Relaxed structures: CrTe2

In CrTe2, the spins of the Cr atoms were started parallel, alternating in sign from one plane of Cr to the next, or absent. The atoms, the lattice and the sizes of the moments relaxed in each state.

CrTe2 (Pa-3), spins ferromagnetic, relaxed in PBEsol (GPAW):
{"group": "Pa-3", "cell": {"a": 6.481}, "sites": [["Cr", "4a", 0, 0, 0], ["Te", "8c", 0.1345, 0.6345, 0.8655]]}

CrTe2 (started in Pa-3), spins alternating (001) planes, relaxed in PBEsol (GPAW):
{"group": "Pbca", "cell": {"a": 6.447, "b": 6.48, "c": 6.512}, "sites": [["Cr", "4a", 0, 0, 0], ["Te", "8c", 0.134, 0.6352, 0.1348]]}

CrTe2 (started in Pa-3), spins alternating (111) planes, relaxed in PBEsol (GPAW):
{"group": "R-3", "cell": {"a": 9.187, "c": 11.289}, "sites": [["Cr", "3a", 0, 0, 0], ["Cr", "9e", 0, 0.5, 0], ["Te", "6c", 0, 0, 0.3693], ["Te", "18f", 0.0093, 0.7569, 0.1209]]}

CrTe2 (Pa-3), no spin, relaxed in PBEsol (GPAW):
{"group": "Pa-3", "cell": {"a": 6.366}, "sites": [["Cr", "4a", 0, 0, 0], ["Te", "8c", 0.1366, 0.6366, 0.8634]]}
